Crystal record: Ga3In2 (R-3m)

Ga3In2 was built from Ga3Sn2 (R-3m) by replacing Sn by In.

Structure relaxed by PBEsol in our DFT code. Relaxed separately: the hybrid HSE06 (our DFT code).

Computing times, on virtual CPUs of a shared AMD EPYC server
Method | k-points | One run
PBEsol (our DFT code) | 10×10×10 | 37 s on 1 CPU
r2SCAN-L (VASP) | 10×10×10 | not given
HSE06 (our DFT code) | 8×8×8 | 43 s on 6 CPUs
One run is the wall time to compute the 5-atom cell from scratch, at fixed geometry with those k-points, plus any analysis of its bands, orbitals and charges, which differs between methods.

The cell's proportions changed by 34% as it relaxed. A machine-learned potential finds that this structure, once disturbed, distorts and gains at least 15 meV per atom. HSE06 tends to make a metal's bands too wide and its moments too large, so a GGA is often nearer to measurement. The density of states is a broadened average over interpolated bands, and can be 20% or more from the value at the Fermi level itself.

{"space_group": "R-3m (No. 166, hexagonal axes)", "abc_angstrom": [4.435, 4.435, 19.289], "angles": [90, 90, 120], "sites": [["Ga", "3a", 0, 0, 0], ["Ga", "6c", 0, 0, 0.3849], ["In", "6c", 0, 0, 0.2104]]}

Method | Formation energy (eV/atom) | Volume per atom (Å³) | Density of states at E_F (states/eV per atom) | Highest phonon at Γ (cm⁻¹)
PBEsol | 0.067 | 21.90 | 0.39 | 154
HSE06 | 0.088 | 22.89 | 0.35 | n/a

It has no band gap in PBEsol, and the states at the Fermi level are mainly Ga p and In p. It has none in HSE06 either. r2SCAN in the program GPAW has no result, as it relaxes the crystal to another structure. The machine-learned potential MACE-MPA-0 has no result, as it relaxes the crystal to another structure.

At 0 K, PBEsol finds almost no stiffness against one strain. In PBEsol it is unstable against its elements.